Relaxed structures: La2AuSb4

The amount of Sn in La2AuSb4 was varied, by putting it in place of one Sb atom (site 2 of 3) in cells of 28, 14 and 7 atoms. In each cell the atoms and the lattice relaxed.

La2AuSb4 (P-4m2), relaxed in PBEsol (VASP):
{"group": "P-4m2", "cell": {"a": 4.468, "c": 9.796}, "sites": [["Au", "1a", 0, 0, 0], ["La", "2g", 0, 0.5, 0.24], ["Sb", "1c", 0.5, 0.5, 0.5], ["Sb", "1d", 0, 0, 0.5], ["Sb", "2g", 0, 0.5, 0.8434]]}

La2AuSb4 (P-4m2), relaxed in revTPSS (VASP):
{"group": "P-4m2", "cell": {"a": 4.49, "c": 9.814}, "sites": [["Au", "1a", 0, 0, 0], ["La", "2g", 0, 0.5, 0.2392], ["Sb", "1c", 0.5, 0.5, 0.5], ["Sb", "1d", 0, 0, 0.5], ["Sb", "2g", 0, 0.5, 0.845]]}

Sn substituting for Sb (site 2 of 3) in La2AuSb4 (P-4m2), 6.25% Sn, relaxed in r2SCAN (VASP) (doubtful: differences from other cells or methods may come from unequal k-meshes, smearings or other settings):
{"group": "I-4m2", "cell": {"a": 8.993, "c": 20.25}, "sites": [["Au", "2c", 0, 0.5, 0.25], ["Au", "2d", 0, 0.5, 0.75], ["Au", "4e", 0, 0, 0.2498], ["La", "8i", 0, 0.2501, 0.3705], ["La", "8i", 0, 0.2516, 0.869], ["Sb", "2b", 0, 0, 0.5], ["Sb", "4f", 0, 0.5, 0.5002], ["Sb", "8g", 0.249, 0.249, 0], ["Sb", "8i", 0, 0.249, 0.6752], ["Sb", "8i", 0, 0.2492, 0.1742], ["Sn", "2a", 0, 0, 0]]}

Sn substituting for Sb (site 2 of 3) in La2AuSb4 (P-4m2), 6.25% Sn, relaxed in PBEsol (VASP) (doubtful: differences from other cells or methods may come from unequal k-meshes, smearings or other settings):
{"group": "I-4m2", "cell": {"a": 8.925, "c": 19.648}, "sites": [["Au", "2c", 0, 0.5, 0.25], ["Au", "2d", 0, 0.5, 0.75], ["Au", "4e", 0, 0, 0.2497], ["La", "8i", 0, 0.25, 0.3698], ["La", "8i", 0, 0.2518, 0.8688], ["Sb", "2b", 0, 0, 0.5], ["Sb", "4f", 0, 0.5, 0], ["Sb", "8g", 0.2494, 0.2494, 0], ["Sb", "8i", 0, 0.249, 0.6721], ["Sb", "8i", 0, 0.249, 0.1706], ["Sn", "2a", 0, 0, 0]]}

Sn substituting for Sb (site 2 of 3) in La2AuSb4 (P-4m2), 12.5% Sn, relaxed in r2SCAN (VASP) (doubtful: differences from other cells or methods may come from unequal k-meshes, smearings or other settings):
{"group": "I-42m", "cell": {"a": 6.366, "c": 20.191}, "sites": [["Au", "4e", 0, 0, 0.252], ["La", "8i", 0.2479, 0.2479, 0.3701], ["Sb", "2b", 0, 0, 0.5], ["Sb", "4c", 0, 0.5, 0], ["Sb", "8i", 0.2459, 0.2459, 0.1745], ["Sn", "2a", 0, 0, 0]]}

Sn substituting for Sb (site 2 of 3) in La2AuSb4 (P-4m2), 12.5% Sn, relaxed in PBEsol (VASP) (doubtful: differences from other cells or methods may come from unequal k-meshes, smearings or other settings):
{"group": "I-42m", "cell": {"a": 6.313, "c": 19.614}, "sites": [["Au", "4e", 0, 0, 0.2516], ["La", "8i", 0.2479, 0.2479, 0.3693], ["Sb", "2b", 0, 0, 0.5], ["Sb", "4c", 0, 0.5, 0], ["Sb", "8i", 0.2464, 0.2464, 0.1709], ["Sn", "2a", 0, 0, 0]]}

Sn substituting for Sb (site 2 of 3) in La2AuSb4 (P-4m2), 25% Sn, relaxed in r2SCAN (VASP):
7
Lattice="4.5063 0 0 0 4.5063 0 0 0 10.0666" pbc="T T T"
Au 0 0 0
Sb 2.253 0 1.553
La 0 2.253 2.382
Sn 0 0 5.033
Sb 2.253 2.253 5.033
La 2.253 0 7.684
Sb 0 2.253 8.513

Sn substituting for Sb (site 2 of 3) in La2AuSb4 (P-4m2), 25% Sn, relaxed in PBEsol (VASP):
7
Lattice="4.4767 0 0 0 4.4767 0 0 0 9.7298" pbc="T T T"
Au 0 0 0
Sb 2.238 0 1.585
La 0 2.238 2.29
Sn 0 0 4.865
Sb 2.238 2.238 4.865
La 2.238 0 7.44
Sb 0 2.238 8.145

Sn substituting for Sb (site 2 of 3) in La2AuSb4 (P-4m2), 25% Sn, relaxed in revTPSS (VASP):
7
Lattice="4.4999 0 0 0 4.4999 0 0 0 9.7309" pbc="T T T"
Au 0 0 0
Sb 2.25 0 1.575
La 0 2.25 2.283
Sn 0 0 4.865
Sb 2.25 2.25 4.865
La 2.25 0 7.448
Sb 0 2.25 8.156
